Y3Zn2Al (P4/mmm)

Y3Zn2Al was modelled from Y3Zn2Ga (P4/mmm) by replacing Ga by Al.

How was it computed?
The DFT code relaxed the cell in r2SCAN, with the DFT code's soft PAW datasets, plane waves to 500 eV, Gaussian smearing of 0.1 eV. A copy was also relaxed with the hybrid HSE06, PBEsol and the machine-learned potential SevenNet-0.

Computing times, on virtual CPUs of a shared AMD EPYC server
Method | k-points | One run
r2SCAN | 11×11×4 | 46 s on 1 CPU
PBEsol | 11×11×4 | 33 s on 1 CPU
r2SCAN+SOC | 11×11×4 | 75 s on 1 CPU
HSE06 | 9×9×3 | 62 s on 4 CPUs
SevenNet-0 | n/a | under 1 s on 1 CPU
One run is the wall time to compute the 6-atom cell from scratch, at fixed geometry with those k-points, plus any analysis of its bands, orbitals and charges, which differs between methods.

HSE06 tends to make a metal's bands too wide and its moments too large, so a GGA is often nearer to measurement. The density of states is a broadened average over interpolated bands, and can be 20% or more from the value at the Fermi level itself.

Where are the atoms?
{"space_group": "P4/mmm (No. 123)", "abc_angstrom": [3.559, 3.559, 10.851], "angles": [90, 90, 90], "sites": [["Zn", "2h", 0.5, 0.5, 0.1634], ["Al", "1d", 0.5, 0.5, 0.5], ["Y", "1a", 0, 0, 0], ["Y", "2g", 0, 0, 0.3281]]}

What is known of its stability?
At 0 K, r2SCAN finds no imaginary vibration at the zone centre.

What does the calculation predict?
Property | r2SCAN | HSE06 | PBEsol | SevenNet-0
Formation energy (eV/atom) | −0.428 | −0.438 | −0.388 | −0.410
Volume per atom (Å³) | 22.91 | 23.19 | 22.13 | 23.16
Bulk modulus (GPa) | n/a | 63 | 68 | 61
Density of states at E_F (states/eV per atom) | 0.73 | 0.54 | 0.85 | n/a
Shear modulus (GPa) | n/a | 42 | 37 | 20
Debye temperature from elasticity (K) | n/a | 333 | 312 | 234
Highest phonon at Γ (cm⁻¹) | 240 | 237 | 239 | 210

It has no band gap in r2SCAN, and the states at the Fermi level are mainly Y d. It has none in HSE06 either.